Relaxed structures: MgGeO3

In MgGeO3, a fraction x of the Mg atoms was replaced by Zn. Every composition used one cell of 20 atoms with 4 of these sites, and the atoms and the lattice relaxed.

Mg3ZnGe4O12 (C2), relaxed in r2SCAN:
{"group": "C2", "cell": {"a": 9.623, "b": 8.944, "c": 5.165, "beta": 100.73}, "sites": [["Ge", "4c", 0.199, 0.5948, 0.04], ["Ge", "4c", 0.1997, 0.4057, 0.541], ["Mg", "2a", 0, 0.2689, 0], ["Mg", "2a", 0, 0.9078, 0], ["Mg", "2b", 0, 0.7306, 0.5], ["O", "4c", 0.1164, 0.9074, 0.3794], ["O", "4c", 0.1166, 0.743, 0.8681], ["O", "4c", 0.1168, 0.0902, 0.8854], ["O", "4c", 0.1177, 0.2578, 0.3661], ["O", "4c", 0.1382, 0.4303, 0.8482], ["O", "4c", 0.1397, 0.5701, 0.3493], ["Zn", "2b", 0, 0.0939, 0.5]]}

MgZn3Ge4O12 (C2), relaxed in r2SCAN:
{"group": "C2", "cell": {"a": 9.725, "b": 9.038, "c": 5.179, "beta": 102.63}, "sites": [["Ge", "4c", 0.1995, 0.4067, 0.5302], ["Ge", "4c", 0.1999, 0.5928, 0.0306], ["Mg", "2b", 0, 0.093, 0.5], ["O", "4c", 0.1165, 0.2555, 0.3654], ["O", "4c", 0.1165, 0.9128, 0.3856], ["O", "4c", 0.1167, 0.0899, 0.8809], ["O", "4c", 0.1172, 0.7438, 0.8627], ["O", "4c", 0.1398, 0.5668, 0.3316], ["O", "4c", 0.1412, 0.4326, 0.8327], ["Zn", "2a", 0, 0.265, 0], ["Zn", "2a", 0, 0.9057, 0], ["Zn", "2b", 0, 0.7344, 0.5]]}

ZnGeO3 (C2/c), relaxed in r2SCAN:
{"group": "C2/c", "cell": {"a": 9.752, "b": 9.072, "c": 5.187, "beta": 102.97}, "sites": [["Ge", "8f", 0.1998, 0.4075, 0.7801], ["O", "8f", 0.1164, 0.0894, 0.1337], ["O", "8f", 0.117, 0.2566, 0.6128], ["O", "8f", 0.1411, 0.4333, 0.0807], ["Zn", "4e", 0, 0.0948, 0.75], ["Zn", "4e", 0, 0.2642, 0.25]]}

ZnGeO3 (C2/c), relaxed in PBEsol:
{"group": "C2/c", "cell": {"a": 9.738, "b": 9.065, "c": 5.191, "beta": 102.75}, "sites": [["Ge", "8f", 0.1996, 0.4071, 0.7807], ["O", "8f", 0.1154, 0.0892, 0.1332], ["O", "8f", 0.117, 0.2556, 0.6114], ["O", "8f", 0.14, 0.4317, 0.0831], ["Zn", "4e", 0, 0.0946, 0.75], ["Zn", "4e", 0, 0.2654, 0.25]]}
